Ge2SSe (R-3m)

This crystal was derived from Pb2SSe (R-3m; itself made from PbSe by substitution) by replacing Pb by Ge.

Structure relaxed by PBEsol in the program VASP. Also run on that structure: G0W0@PBE (VASP) and mBJ+SOC (VASP). Relaxed separately: the machine-learned potential PET-OMat-S.

Computing times, on virtual CPUs of a shared server
Method | k-points | One run
PBEsol (VASP) | 10×10×10 | 79 s on 1 CPU
mBJ+SOC (VASP) | 10×10×10 | 18 min on 2 CPUs
PBE0 (VASP) | 6×6×6 | 4.6 min on 4 CPUs
G0W0@PBE (VASP) | 5×5×5 | 10 min on 16 CPUs
PET-OMat-S | n/a | under 1 s on 1 CPU
One run is the wall time to compute the 4-atom cell from scratch, at fixed geometry with those k-points, plus any analysis of its bands, orbitals and charges, which differs between methods.

A machine-learned potential finds that this structure, once disturbed, distorts and gains at least 34 meV per atom. The G0W0@PBE k-mesh misses a band edge, which was reached by a step of 0.47 eV along the PBEsol bands. The formation energy's elemental references include the S8 molecule. A review of the runs doubts the band gap from PBE0 (VASP), as the step to a band edge, which was taken from another method's bands, may not hold here.

The crystal is trigonal (R-3m). Its primitive cell in POSCAR format:
Ge2SSe
1.0
1.928 3.3395 0
-3.8561 0 0
0 -2.2263 6.2874
S Se Ge
1 1 2
Direct
0 0.5 0.5
0 0 0
0.4927 0.2463 0.739
0.5073 0.7537 0.261

Ge has 3 S at 2.69 and 3 Se at 2.77 Å.

Property | Method and value
Band gap (eV) | G0W0@PBE gives 0.11, mBJ+SOC gives 0.00
Formation energy (eV/atom) | PBEsol gives −0.250, PET-OMat-S gives −0.199
Volume per atom (Å³) | PBEsol gives 20.24, PET-OMat-S gives 21.43
Bulk modulus (GPa) | PBEsol gives 69, PET-OMat-S gives 57
Shear modulus (GPa) | PBEsol gives 51, PET-OMat-S gives 34
Debye temperature from elasticity (K) | PBEsol gives 377, PET-OMat-S gives 311
Highest TO phonon at Γ (cm⁻¹) | PBEsol gives 198, PET-OMat-S gives 178

The polar vibrations of monochalcogenides of Ge, Sn or Pb are sensitive to the pseudopotential, the basis and, with a narrow gap or none, the k-mesh. Under one functional, two programs can differ on them by tens of cm⁻¹, and even on whether the cell is stable, so a difference between methods needn't come from the functional. At 0 K, PBEsol finds it unstable, with imaginary vibration at the zone centre (down to 84i cm⁻¹).